Relaxed structures: Ba4Ga3Ge

One point defect at a time was put into Ba4Ga3Ge: Ga vacancy (site 1 of 3); Ba vacancy (next to 8 Ba, 3 Ga and 4 Ge); Ba vacancy (next to 8 Ba, 5 Ga and 2 Ge). The perfect cell has 32 atoms. Its lattice was held, and the atoms relaxed.

Ba4Ga3Ge (Pmm2), relaxed in r2SCAN+D3(BJ):
{"group": "Pmm2", "cell": {"a": 4.404, "b": 4.985, "c": 12.425}, "sites": [["Ba", "1a", 0, 0, 0.9994], ["Ba", "1b", 0, 0.5, 0.4958], ["Ba", "1c", 0.5, 0, 0.2757], ["Ba", "1d", 0.5, 0.5, 0.7865], ["Ga", "1a", 0, 0, 0.6936], ["Ga", "1b", 0, 0.5, 0.1978], ["Ga", "1c", 0.5, 0, 0.5884], ["Ge", "1d", 0.5, 0.5, 0.0753]]}

A neutral Ga vacancy (site 1 of 3) in Ba4Ga3Ge (Pmm2), 32-atom cell, relaxed in r2SCAN:
{"group": "Fmm2", "cell": {"a": 9.969, "b": 17.707, "c": 25.36}, "sites": [["Ba", "4a", 0, 0, 0.4969], ["Ba", "4a", 0, 0, 0.9989], ["Ba", "8b", 0.25, 0.25, 0.2519], ["Ba", "8c", 0, 0.1246, 0.361], ["Ba", "8c", 0, 0.1252, 0.8642], ["Ba", "8c", 0, 0.2486, 0.4993], ["Ba", "8d", 0.2364, 0, 0.7506], ["Ba", "16e", 0.2421, 0.1268, 0.1089], ["Ga", "4a", 0, 0, 0.1543], ["Ga", "8b", 0.25, 0.25, 0.402], ["Ga", "8c", 0, 0.1232, 0.2096], ["Ga", "8c", 0, 0.1342, 0.7059], ["Ga", "8c", 0, 0.2495, 0.6488], ["Ga", "8d", 0.2483, 0, 0.4012], ["Ge", "16e", 0.2496, 0.1249, 0.9618]]}

A neutral Ga vacancy (site 1 of 3) in Ba4Ga3Ge (Pmm2), 32-atom cell, relaxed in PBEsol:
{"group": "Fmm2", "cell": {"a": 9.831, "b": 17.488, "c": 24.583}, "sites": [["Ba", "4a", 0, 0, 0.0012], ["Ba", "4a", 0, 0, 0.499], ["Ba", "8b", 0.25, 0.25, 0.2515], ["Ba", "8c", 0, 0.125, 0.36], ["Ba", "8c", 0, 0.1252, 0.8631], ["Ba", "8c", 0, 0.2493, 0.5003], ["Ba", "8d", 0.2368, 0, 0.7518], ["Ba", "16e", 0.247, 0.1259, 0.1081], ["Ga", "4a", 0, 0, 0.1544], ["Ga", "8b", 0.25, 0.25, 0.4012], ["Ga", "8c", 0, 0.1245, 0.2082], ["Ga", "8c", 0, 0.1311, 0.7071], ["Ga", "8c", 0, 0.2498, 0.6484], ["Ga", "8d", 0.2479, 0, 0.4006], ["Ge", "16e", 0.2496, 0.1245, 0.4627]]}

A neutral Ga vacancy (site 1 of 3) in Ba4Ga3Ge (Pmm2), 32-atom cell, relaxed in r2SCAN+D3(BJ):
{"group": "Fmm2", "cell": {"a": 9.969, "b": 17.617, "c": 24.851}, "sites": [["Ba", "4a", 0, 0, 0.0002], ["Ba", "4a", 0, 0, 0.4983], ["Ba", "8b", 0.25, 0.25, 0.252], ["Ba", "8c", 0, 0.1246, 0.3604], ["Ba", "8c", 0, 0.1253, 0.8635], ["Ba", "8c", 0, 0.2489, 0.4998], ["Ba", "8d", 0.2356, 0, 0.751], ["Ba", "16e", 0.2446, 0.1264, 0.1083], ["Ga", "4a", 0, 0, 0.1543], ["Ga", "8b", 0.25, 0.25, 0.4014], ["Ga", "8c", 0, 0.1235, 0.209], ["Ga", "8c", 0, 0.1334, 0.7065], ["Ga", "8c", 0, 0.2497, 0.6488], ["Ga", "8d", 0.2483, 0, 0.4007], ["Ge", "16e", 0.25, 0.1246, 0.9624]]}

A neutral Ba vacancy (next to 8 Ba, 3 Ga and 4 Ge) in Ba4Ga3Ge (Pmm2), 32-atom cell, relaxed in r2SCAN:
{"group": "Fmm2", "cell": {"a": 9.969, "b": 17.707, "c": 25.36}, "sites": [["Ba", "4a", 0, 0, 0.5025], ["Ba", "8b", 0.25, 0.25, 0.2487], ["Ba", "8c", 0, 0.1184, 0.8754], ["Ba", "8c", 0, 0.1271, 0.3598], ["Ba", "8c", 0, 0.2463, 0.0018], ["Ba", "8d", 0.2335, 0, 0.7527], ["Ba", "16e", 0.2387, 0.1206, 0.1028], ["Ga", "4a", 0, 0, 0.1674], ["Ga", "4a", 0, 0, 0.6493], ["Ga", "8b", 0.25, 0.25, 0.4014], ["Ga", "8c", 0, 0.1257, 0.6988], ["Ga", "8c", 0, 0.1278, 0.2062], ["Ga", "8c", 0, 0.2493, 0.6483], ["Ga", "8d", 0.2334, 0, 0.4052], ["Ge", "16e", 0.2361, 0.128, 0.4618]]}

A neutral Ba vacancy (next to 8 Ba, 3 Ga and 4 Ge) in Ba4Ga3Ge (Pmm2), 32-atom cell, relaxed in PBEsol:
{"group": "Fmm2", "cell": {"a": 9.831, "b": 17.488, "c": 24.583}, "sites": [["Ba", "4a", 0, 0, 0.5043], ["Ba", "8b", 0.25, 0.25, 0.2501], ["Ba", "8c", 0, 0.1188, 0.8734], ["Ba", "8c", 0, 0.1265, 0.3583], ["Ba", "8c", 0, 0.2458, 0.0022], ["Ba", "8d", 0.2356, 0, 0.7537], ["Ba", "16e", 0.2384, 0.1203, 0.1025], ["Ga", "4a", 0, 0, 0.1653], ["Ga", "4a", 0, 0, 0.6494], ["Ga", "8b", 0.25, 0.25, 0.3995], ["Ga", "8c", 0, 0.1256, 0.7006], ["Ga", "8c", 0, 0.1281, 0.2076], ["Ga", "8c", 0, 0.2494, 0.6484], ["Ga", "8d", 0.2346, 0, 0.4047], ["Ge", "16e", 0.2345, 0.1278, 0.462]]}

A neutral Ba vacancy (next to 8 Ba, 3 Ga and 4 Ge) in Ba4Ga3Ge (Pmm2), 32-atom cell, relaxed in r2SCAN+D3(BJ):
{"group": "Fmm2", "cell": {"a": 9.969, "b": 17.617, "c": 24.851}, "sites": [["Ba", "4a", 0, 0, 0.5033], ["Ba", "8b", 0.25, 0.25, 0.2495], ["Ba", "8c", 0, 0.1183, 0.8742], ["Ba", "8c", 0, 0.1268, 0.3588], ["Ba", "8c", 0, 0.2461, 0.0019], ["Ba", "8d", 0.2346, 0, 0.7537], ["Ba", "16e", 0.2383, 0.1202, 0.1025], ["Ga", "4a", 0, 0, 0.1668], ["Ga", "4a", 0, 0, 0.6497], ["Ga", "8b", 0.25, 0.25, 0.4], ["Ga", "8c", 0, 0.1256, 0.7], ["Ga", "8c", 0, 0.1276, 0.207], ["Ga", "8c", 0, 0.2491, 0.6487], ["Ga", "8d", 0.2353, 0, 0.4048], ["Ge", "16e", 0.2359, 0.1278, 0.4618]]}

A neutral Ba vacancy (next to 8 Ba, 5 Ga and 2 Ge) in Ba4Ga3Ge (Pmm2), 32-atom cell, relaxed in r2SCAN:
{"group": "Fmm2", "cell": {"a": 9.969, "b": 17.707, "c": 25.36}, "sites": [["Ba", "4a", 0, 0, 0.485], ["Ba", "8b", 0.25, 0.25, 0.2343], ["Ba", "8c", 0, 0.1207, 0.1158], ["Ba", "8c", 0, 0.1261, 0.6297], ["Ba", "8c", 0, 0.2461, 0.9864], ["Ba", "8d", 0.2334, 0, 0.2304], ["Ba", "16e", 0.2441, 0.1218, 0.8788], ["Ga", "4a", 0, 0, 0.3336], ["Ga", "4a", 0, 0, 0.8152], ["Ga", "8c", 0, 0.1258, 0.2814], ["Ga", "8c", 0, 0.1284, 0.778], ["Ga", "8c", 0, 0.2486, 0.3353], ["Ga", "16e", 0.2311, 0.1249, 0.5273], ["Ge", "8b", 0.25, 0.25, 0.0877], ["Ge", "8d", 0.2366, 0, 0.5862]]}

A neutral Ba vacancy (next to 8 Ba, 5 Ga and 2 Ge) in Ba4Ga3Ge (Pmm2), 32-atom cell, relaxed in PBEsol:
{"group": "Fmm2", "cell": {"a": 9.831, "b": 17.488, "c": 24.583}, "sites": [["Ba", "4a", 0, 0, 0.4834], ["Ba", "8b", 0.25, 0.25, 0.2336], ["Ba", "8c", 0, 0.1207, 0.1174], ["Ba", "8c", 0, 0.1266, 0.6313], ["Ba", "8c", 0, 0.2457, 0.9853], ["Ba", "8d", 0.2361, 0, 0.2295], ["Ba", "16e", 0.2438, 0.1215, 0.8793], ["Ga", "4a", 0, 0, 0.3333], ["Ga", "4a", 0, 0, 0.8176], ["Ga", "8c", 0, 0.1257, 0.2799], ["Ga", "8c", 0, 0.1288, 0.7772], ["Ga", "8c", 0, 0.2487, 0.3357], ["Ga", "16e", 0.2303, 0.1253, 0.5266], ["Ge", "8b", 0.25, 0.25, 0.0887], ["Ge", "8d", 0.2348, 0, 0.5865]]}

A neutral Ba vacancy (next to 8 Ba, 5 Ga and 2 Ge) in Ba4Ga3Ge (Pmm2), 32-atom cell, relaxed in r2SCAN+D3(BJ):
{"group": "Fmm2", "cell": {"a": 9.969, "b": 17.617, "c": 24.851}, "sites": [["Ba", "4a", 0, 0, 0.4842], ["Ba", "8b", 0.25, 0.25, 0.2341], ["Ba", "8c", 0, 0.1205, 0.1167], ["Ba", "8c", 0, 0.1263, 0.6303], ["Ba", "8c", 0, 0.2461, 0.9857], ["Ba", "8d", 0.235, 0, 0.2298], ["Ba", "16e", 0.2432, 0.1212, 0.8794], ["Ga", "4a", 0, 0, 0.3334], ["Ga", "4a", 0, 0, 0.8164], ["Ga", "8c", 0, 0.1257, 0.2808], ["Ga", "8c", 0, 0.1281, 0.7775], ["Ga", "8c", 0, 0.2486, 0.3354], ["Ga", "16e", 0.2321, 0.125, 0.5267], ["Ge", "8b", 0.25, 0.25, 0.0884], ["Ge", "8d", 0.237, 0, 0.5862]]}
